Computed properties of Ta6NiAl (Pm-3)

Ta6NiAl was modelled from V6NiAl (Pm-3) by replacing V by Ta.

Structure relaxed by r2SCAN in our DFT code. Relaxed separately: the hybrid HSE06 (our DFT code), PBEsol (our DFT code) and the machine-learned potential PET-OMat-S.

Computing times, on virtual CPUs of a shared AMD EPYC server
Method | k-points | One run
r2SCAN (our DFT code) | 8×8×8 | 48 s on 1 CPU
PBEsol (our DFT code) | 8×8×8 | 35 s on 1 CPU
MS-PBEl (VASP) | 8×8×8 | not given
r2SCAN+rVV10 (our DFT code) | 8×8×8 | 27 s on 1 CPU
HSE06 (our DFT code) | 7×7×7 | 44 s on 6 CPUs
HSEsol (our DFT code) | 7×7×7 | 46 s on 6 CPUs
PET-OMat-S | n/a | under 1 s on 1 CPU
One run is the wall time to compute the 8-atom cell from scratch, at fixed geometry with those k-points, plus any analysis of its bands, orbitals and charges, which differs between methods.

The properties listed below are for a state with no moment on Ni. HSE06 tends to make a metal's bands too wide and its moments too large, so a GGA is often nearer to measurement. The density of states is a broadened average over interpolated bands, and can be 20% or more from the value at the Fermi level itself.

Cubic, Pm-3 (No. 200), with a = 5.121 Å
Al 1b (1/2, 1/2, 1/2)
Ta 6f (0, 1/2, 0.248)
Ni 1a (0, 0, 0)

At 0 K, PBEsol finds no imaginary vibration at the zone centre.

Property | Method and value
Formation energy (eV/atom) | r2SCAN gives −0.087, HSE06 gives −0.065, PBEsol gives −0.074, PET-OMat-S gives −0.117
Volume per atom (Å³) | r2SCAN gives 16.79, HSE06 gives 16.80, PBEsol gives 16.51, PET-OMat-S gives 17.01
Bulk modulus (GPa) | r2SCAN gives 199, HSE06 gives 199, PBEsol gives 202, PET-OMat-S gives 174
Density of states at E_F (states/eV per atom) | r2SCAN gives 1.28, HSE06 gives 1.06, PBEsol gives 1.35
Shear modulus (GPa) | r2SCAN gives 89, PBEsol gives 88, PET-OMat-S gives 81
Debye temperature from elasticity (K) | r2SCAN gives 323, PBEsol gives 320, PET-OMat-S gives 308
Highest phonon at Γ (cm⁻¹) | PBEsol gives 313, PET-OMat-S gives 302

It has no band gap in r2SCAN, and the states at the Fermi level are mainly Ta d. It has none in HSE06 or HSEsol either.